Relaxed structures: SnAu2F8

Sheets with different numbers of layers were taken from layered SnAu2F8, stacked as in the bulk. Each sheet stands free in vacuum, and its atoms and in-plane lattice relaxed.

SnAu2F8 (P-1), relaxed in rVV10:
{"group": "P-1", "cell": {"a": 5.115, "b": 5.812, "c": 6.072, "alpha": 93.93, "beta": 107.01, "gamma": 104.05}, "sites": [["Au", "2i", 0.2451, 0.653, 0.5823], ["F", "2i", 0.1947, 0.7569, 0.891], ["F", "2i", 0.2006, 0.2321, 0.8486], ["F", "2i", 0.3161, 0.5633, 0.2963], ["F", "2i", 0.3343, 0.083, 0.3038], ["Sn", "1a", 0, 0, 0]]}

SnAu2F8 (P-1), relaxed in r2SCAN+D3(BJ)-ATM:
{"group": "P-1", "cell": {"a": 5.057, "b": 5.742, "c": 6.05, "alpha": 94.27, "beta": 107.44, "gamma": 103.96}, "sites": [["Au", "2i", 0.2422, 0.6523, 0.5836], ["F", "2i", 0.1887, 0.7589, 0.8862], ["F", "2i", 0.1943, 0.2314, 0.8502], ["F", "2i", 0.3156, 0.5645, 0.3029], ["F", "2i", 0.3403, 0.0855, 0.2968], ["Sn", "1a", 0, 0, 0]]}

A sheet of SnAu2F8 (P-1), 1 layer, relaxed in r2SCAN+D3(BJ):
11
Lattice="4.8841 -0.0823 0 -1.986 7.45 0 0 0 16.317" pbc="T T F"
F 1.078 -0.009 6.602
F 3.281 4.047 6.883
F 3.759 1.359 7.319
F 1.594 5.978 7.377
Au 2.278 2.782 7.886
Sn 0 0 8.159
Au 0.621 4.585 8.432
F 1.304 1.39 8.94
F -0.86 6.009 8.998
F -0.383 3.32 9.434
F 1.82 7.377 9.715

A sheet of SnAu2F8 (P-1), 1 layer, relaxed in rVV10:
11
Lattice="4.9232 -0.0793 0 -1.995 7.5883 0 0 0 16.317" pbc="T T F"
F -0.878 7.54 6.59
F 3.323 4.123 6.843
F 3.809 1.386 7.252
F 1.604 6.085 7.356
Au 2.309 2.832 7.87
Sn 0 0 8.159
Au 0.62 4.677 8.447
F 1.324 1.424 8.961
F -0.881 6.124 9.065
F -0.395 3.387 9.474
F 3.806 -0.031 9.727

A sheet of SnAu2F8 (P-1), 1 layer, relaxed in r2SCAN+D3(BJ)-ATM:
11
Lattice="4.8851 -0.0823 0 -1.9865 7.449 0 0 0 16.317" pbc="T T F"
F 1.079 -0.007 6.601
F 3.282 4.047 6.885
F 3.758 1.359 7.32
F 1.595 5.977 7.376
Au 2.278 2.782 7.887
Sn 0 0 8.159
Au 0.621 4.585 8.43
F 1.304 1.39 8.941
F -0.86 6.008 8.997
F -0.383 3.32 9.433
F 1.82 7.373 9.716

A sheet of SnAu2F8 (P-1), 2 layers, relaxed in r2SCAN+D3(BJ):
22
Lattice="4.945 -0.0489 0 -1.9572 7.4465 0 0 0 20.6538" pbc="T T F"
F -0.801 7.379 6.586
F 3.433 4.106 6.887
F 3.909 1.376 7.318
F 1.746 6.043 7.443
Au 2.43 2.819 7.864
Sn 0.113 0.014 8.163
Au 0.754 4.601 8.411
F 1.453 1.394 8.874
F -0.749 6.001 9.012
F -0.272 3.284 9.32
F 4.024 0 9.767
F 2.219 3.5 10.887
F 1.571 0.265 11.334
F 0.09 4.995 11.642
F -0.155 2.155 11.78
Au -1.413 6.395 12.243
Sn 1.185 3.535 12.491
Au 3.814 0.681 12.79
F 2.54 4.904 13.21
F 2.334 2.125 13.336
F 0.853 6.841 13.766
F 0.142 3.617 14.068

A sheet of SnAu2F8 (P-1), 2 layers, relaxed in rVV10:
22
Lattice="4.9913 -0.0558 0 -1.9846 7.5786 0 0 0 20.6538" pbc="T T F"
F -0.789 7.452 6.549
F 3.473 4.135 6.821
F 3.963 1.358 7.237
F 1.745 6.104 7.387
Au 2.459 2.826 7.826
Sn -1.871 7.557 8.139
Au 0.745 4.648 8.397
F 1.475 1.388 8.878
F -0.785 6.069 9.039
F -0.293 3.303 9.328
F 4.033 -0.023 9.759
F 2.264 3.577 10.895
F 1.599 0.307 11.326
F 0.107 5.119 11.615
F -0.169 2.221 11.776
Au -1.424 6.541 12.257
Sn 1.193 3.631 12.515
Au 3.838 0.728 12.828
F 2.568 5.028 13.267
F 2.335 2.196 13.417
F 0.84 6.997 13.833
F 0.11 3.736 14.105

A sheet of SnAu2F8 (P-1), 2 layers, relaxed in r2SCAN+D3(BJ)-ATM:
22
Lattice="4.9508 -0.0477 0 -1.9577 7.4459 0 0 0 20.6538" pbc="T T F"
F -0.808 7.385 6.579
F 3.433 4.114 6.886
F 3.91 1.384 7.316
F 1.745 6.051 7.442
Au 2.429 2.827 7.861
Sn 0.11 0.021 8.159
Au 0.753 4.607 8.406
F 1.452 1.4 8.868
F -0.751 6.008 9.005
F -0.275 3.29 9.314
F 4.031 0.01 9.766
F 2.221 3.492 10.888
F 1.575 0.259 11.34
F 0.094 4.988 11.649
F -0.152 2.15 11.786
Au -1.41 6.388 12.248
Sn 1.191 3.528 12.495
Au 3.822 0.675 12.793
F 2.548 4.897 13.211
F 2.341 2.118 13.338
F 0.861 6.834 13.768
F 0.151 3.61 14.075
